Relaxed structures: V5Cr4Ni

Films of V5Cr4Ni with (110) faces were cut to different thicknesses. Each has the bulk's composition, and bare surfaces. The in-plane lattice was held at the bulk's, and all atoms relaxed.

The (110) surface of V5Cr4Ni (P4/mmm), 4.1 Å film, relaxed in r2SCAN:
20
Lattice="14.3271 0 0 0 4.1135 0 0 0 15.0443" pbc="T T F"
Cr 1.426 0 6.627
Cr 4.32 0 6.622
Ni 7.164 0 6.647
Cr 10.008 0 6.622
Cr 12.901 0 6.627
V 0 2.057 6.596
V 2.901 2.057 6.588
V 5.662 2.057 6.571
V 8.665 2.057 6.571
V 11.426 2.057 6.588
V 0 0 8.448
Cr 1.426 2.057 8.418
Cr 4.32 2.057 8.423
Ni 7.164 2.057 8.398
Cr 10.008 2.057 8.423
Cr 12.901 2.057 8.418
V 2.901 0 8.456
V 5.662 0 8.474
V 8.665 0 8.474
V 11.426 0 8.456

The (110) surface of V5Cr4Ni (P4/mmm), 4.1 Å film, relaxed in PBEsol:
20
Lattice="14.238 0 0 0 4.0887 0 0 0 15.0443" pbc="T T F"
Cr 1.416 0 6.639
Cr 4.289 0 6.627
Ni 7.119 0 6.649
Cr 9.949 0 6.627
Cr 12.822 0 6.639
V 0 2.044 6.592
V 2.883 2.044 6.59
V 5.627 2.044 6.568
V 8.611 2.044 6.568
V 11.355 2.044 6.59
Cr 1.416 2.044 8.406
Cr 4.289 2.044 8.417
Ni 7.119 2.044 8.395
Cr 9.949 2.044 8.417
Cr 12.822 2.044 8.406
V 0 0 8.452
V 2.883 0 8.455
V 5.627 0 8.477
V 8.611 0 8.477
V 11.355 0 8.455

The (110) surface of V5Cr4Ni (P4/mmm), 6.1 Å film, relaxed in r2SCAN:
30
Lattice="14.3271 0 0 0 4.1135 0 0 0 17.0887" pbc="T T F"
Cr 1.388 0 6.534
Cr 12.939 0 6.534
V 0 2.057 6.519
V 2.858 2.057 6.547
V 5.639 2.057 6.504
V 8.688 2.057 6.504
V 11.469 2.057 6.547
Cr 4.28 0 6.58
Cr 10.048 0 6.58
Ni 7.164 0 6.666
V 0 0 8.544
V 2.886 0 8.544
V 5.696 0 8.544
V 8.632 0 8.544
V 11.441 0 8.544
Cr 1.452 2.057 8.544
Cr 4.368 2.057 8.544
Ni 7.164 2.057 8.544
Cr 9.959 2.057 8.544
Cr 12.876 2.057 8.544
Ni 7.164 0 10.422
Cr 4.28 0 10.509
Cr 10.048 0 10.509
V 2.858 2.057 10.542
V 11.469 2.057 10.542
Cr 1.388 0 10.555
Cr 12.939 0 10.555
V 0 2.057 10.57
V 5.639 2.057 10.584
V 8.688 2.057 10.584

The (110) surface of V5Cr4Ni (P4/mmm), 6.1 Å film, relaxed in PBEsol:
30
Lattice="14.238 0 0 0 4.0887 0 0 0 17.0887" pbc="T T F"
V 0 2.044 6.531
V 5.607 2.044 6.512
V 8.631 2.044 6.512
Cr 1.384 0 6.558
Cr 4.254 0 6.59
Cr 9.983 0 6.59
Cr 12.854 0 6.558
V 2.852 2.044 6.555
V 11.386 2.044 6.555
Ni 7.119 0 6.662
V 0 0 8.544
V 2.865 0 8.544
V 5.659 0 8.544
V 8.579 0 8.544
V 11.373 0 8.544
Cr 1.441 2.044 8.544
Cr 4.337 2.044 8.544
Ni 7.119 2.044 8.544
Cr 9.901 2.044 8.544
Cr 12.797 2.044 8.544
Ni 7.119 0 10.427
Cr 1.384 0 10.53
Cr 4.254 0 10.498
Cr 9.983 0 10.498
Cr 12.854 0 10.53
V 2.852 2.044 10.533
V 11.386 2.044 10.533
V 0 2.044 10.558
V 5.607 2.044 10.576
V 8.631 2.044 10.576

The (110) surface of V5Cr4Ni (P4/mmm), 8.2 Å film, relaxed in r2SCAN:
40
Lattice="14.3271 0 0 0 4.1135 0 0 0 19.133" pbc="T T F"
V 5.635 2.057 6.526
V 8.692 2.057 6.526
Cr 1.408 0 6.55
Cr 4.285 0 6.566
Ni 7.164 0 6.621
Cr 10.042 0 6.566
Cr 12.919 0 6.55
V 0 2.057 6.56
V 2.883 2.057 6.557
V 11.445 2.057 6.557
V 0 0 8.541
V 2.882 0 8.532
V 5.707 0 8.493
V 8.62 0 8.493
V 11.446 0 8.532
Cr 1.445 2.057 8.53
Cr 4.358 2.057 8.53
Cr 9.969 2.057 8.53
Cr 12.882 2.057 8.53
Ni 7.164 2.057 8.65
Ni 7.164 0 10.483
Cr 1.445 0 10.603
Cr 4.358 0 10.603
Cr 9.969 0 10.603
Cr 12.882 0 10.603
V 0 2.057 10.592
V 2.882 2.057 10.601
V 5.707 2.057 10.639
V 8.62 2.057 10.639
V 11.446 2.057 10.601
Ni 7.164 2.057 12.512
V 0 0 12.573
V 2.883 0 12.576
V 5.635 0 12.607
V 8.692 0 12.607
V 11.445 0 12.576
Cr 1.408 2.057 12.583
Cr 4.285 2.057 12.567
Cr 10.042 2.057 12.567
Cr 12.919 2.057 12.583

The (110) surface of V5Cr4Ni (P4/mmm), 8.2 Å film, relaxed in PBEsol:
40
Lattice="14.238 0 0 0 4.0887 0 0 0 19.133" pbc="T T F"
V 5.608 2.044 6.541
V 8.63 2.044 6.541
Cr 1.401 0 6.582
Cr 4.257 0 6.582
Ni 7.119 0 6.622
Cr 9.981 0 6.582
Cr 12.837 0 6.582
V 0 2.044 6.57
V 2.869 2.044 6.565
V 11.369 2.044 6.565
V 0 0 8.548
V 2.864 0 8.54
V 5.672 0 8.501
V 8.566 0 8.501
V 11.374 0 8.54
Cr 1.434 2.044 8.536
Cr 4.326 2.044 8.535
Cr 9.912 2.044 8.535
Cr 12.804 2.044 8.536
Ni 7.119 2.044 8.648
Ni 7.119 0 10.485
Cr 1.434 0 10.597
Cr 4.326 0 10.598
Cr 9.912 0 10.598
Cr 12.804 0 10.597
V 0 2.044 10.585
V 2.864 2.044 10.593
V 5.672 2.044 10.632
V 8.566 2.044 10.632
V 11.374 2.044 10.593
Ni 7.119 2.044 12.511
V 0 0 12.563
V 2.869 0 12.568
V 5.608 0 12.592
V 8.63 0 12.592
V 11.369 0 12.568
Cr 1.401 2.044 12.551
Cr 4.257 2.044 12.551
Cr 9.981 2.044 12.551
Cr 12.837 2.044 12.551
